Crystal record: ZrPt2Se6 (P-31m)

ZrPt2Se6 was derived from ZrSn2Se6 (P-31m; itself made from SnSe2 by substitution) by replacing Sn by Pt.

Method
The geometry is from r2SCAN+D3(BJ) (VASP, 500 eV cutoff) under symmetry constraints. Single-point runs followed with the hybrid HSE06+D3(BJ) (VASP) and SCAN (GPAW). Values from rev-vdW-DF2 (VASP) follow a separate relaxation.

Computing times, on virtual CPUs of a shared Intel Xeon server
Method | k-points | One run
r2SCAN+D3(BJ) (VASP) | 5×5×5 | not given
r2SCAN+D3(BJ) (GPAW) | 5×5×5 | 5.8 min on 4 CPUs
rev-vdW-DF2 (VASP) | 5×5×5 | not given
MS-PBEl (VASP) | 5×5×5 | not given
SCAN (GPAW) | 5×5×5 | 5.9 min on 2 CPUs
HSE06+D3(BJ) (VASP) | 6×6×6 | not given
One run is the wall time to compute the 9-atom cell from scratch, at fixed geometry with those k-points, plus any analysis of its bands, orbitals and charges, which differs between methods. HSE06+D3(BJ) (VASP) takes its exact exchange from every second k-point along each axis.

A machine-learned potential finds that this structure, once disturbed, distorts and gains at least 33 meV per atom. Spin-orbit coupling is left out of the properties listed below, though the crystal holds Pt.

Structure
The crystal is trigonal, P-31m (No. 162), with a = 6.306 Å, c = 6.257 Å. Its sites are Se 6k (0, 0.3547, 0.239); Zr 1a (0, 0, 0); Pt 2c (1/3, 2/3, 0). Zr has 6 Se at 2.69 Å; Pt has 6 Se at 2.53 Å.

Properties
Band gap (eV): r2SCAN+D3(BJ) gives 0.86, HSE06+D3(BJ) gives 1.31, rev-vdW-DF2 gives 0.56, SCAN gives 0.96
Formation energy (eV/atom): r2SCAN+D3(BJ) gives −0.724, rev-vdW-DF2 gives −0.604
Volume per atom (Å³): r2SCAN+D3(BJ) gives 23.94, rev-vdW-DF2 gives 23.99
Harmonic-mean electron mass (m_e): r2SCAN+D3(BJ) gives 0.792, rev-vdW-DF2 gives 0.739

In r2SCAN+D3(BJ) the gap is indirect; the valence edge is mainly Se p and Pt d; the conduction edge is mainly Pt d and Se p.